Relaxed structures: NbRu2Al

In NbRu2Al, every Nb atom was replaced by Mo or Ta. Each began in the structure of NbRu2Al, and the atoms and the lattice relaxed within its symmetry.

NbRu2Al (Fm-3m), relaxed in optB88-vdW (VASP):
{"group": "Fm-3m", "cell": {"a": 6.183}, "sites": [["Al", "4a", 0, 0, 0], ["Nb", "4b", 0, 0, 0.5], ["Ru", "8c", 0.25, 0.25, 0.25]]}

MoRu2Al (Fm-3m), relaxed in optB88-vdW (VASP):
{"group": "Fm-3m", "cell": {"a": 6.117}, "sites": [["Al", "4a", 0, 0, 0], ["Mo", "4b", 0, 0, 0.5], ["Ru", "8c", 0.25, 0.25, 0.25]]}

TaRu2Al (Fm-3m), relaxed in optB88-vdW (VASP):
{"group": "Fm-3m", "cell": {"a": 6.182}, "sites": [["Al", "4a", 0, 0, 0], ["Ru", "8c", 0.25, 0.25, 0.25], ["Ta", "4b", 0, 0, 0.5]]}

MoRu2Al (Fm-3m), held on the lattice of NbRu2Al, relaxed in PBE (GPAW):
{"group": "Fm-3m", "cell": {"a": 6.182}, "sites": [["Al", "4a", 0, 0, 0], ["Mo", "4b", 0, 0, 0.5], ["Ru", "8c", 0.25, 0.25, 0.25]]}

MoRu2Al (Fm-3m), held on the lattice of NbRu2Al, relaxed in optB88-vdW (VASP):
{"group": "Fm-3m", "cell": {"a": 6.183}, "sites": [["Al", "4a", 0, 0, 0], ["Mo", "4b", 0, 0, 0.5], ["Ru", "8c", 0.25, 0.25, 0.25]]}
